Relaxed structures: AgGaO2

The amount of Sn in AgGaO2 was varied, by putting it in place of one Ga atom in cells of 32 and 16 atoms. In each cell the atoms and the lattice relaxed.

Sn substituting for Ga in AgGaO2 (P63/mmc), 12.5% Sn, relaxed in PBEsol (VASP):
{"group": "P-3m1", "cell": {"a": 6.04, "c": 12.523}, "sites": [["Ag", "2d", "1/3", "2/3", 0.7491], ["Ag", "6i", 0.1677, 0.3354, 0.2539], ["Ga", "1b", 0, 0, 0.5], ["Ga", "3e", 0, 0.5, 0], ["Ga", "3f", 0, 0.5, 0.5], ["O", "2d", "1/3", "2/3", 0.5809], ["O", "2d", "1/3", "2/3", 0.9196], ["O", "6i", 0.1668, 0.3335, 0.4205], ["O", "6i", 0.1716, 0.3431, 0.0839], ["Sn", "1a", 0, 0, 0]]}

Sn substituting for Ga in AgGaO2 (P63/mmc), 25% Sn, relaxed in PBEsol (VASP):
16
Lattice="3.0517 0 0 -1.5258 2.6428 0 0 0 25.2888" pbc="T T T"
Sn 0 0 0
O 0 1.762 1.239
Ag 0 1.762 3.422
O 0 1.762 5.523
Ga 0 0 6.52
O 1.526 0.881 7.5
Ag 1.526 0.881 9.582
O 1.526 0.881 11.659
Ga 0 0 12.644
O 0 1.762 13.63
Ag 0 1.762 15.707
O 0 1.762 17.789
Ga 0 0 18.769
O 1.526 0.881 19.765
Ag 1.526 0.881 21.867
O 1.526 0.881 24.05
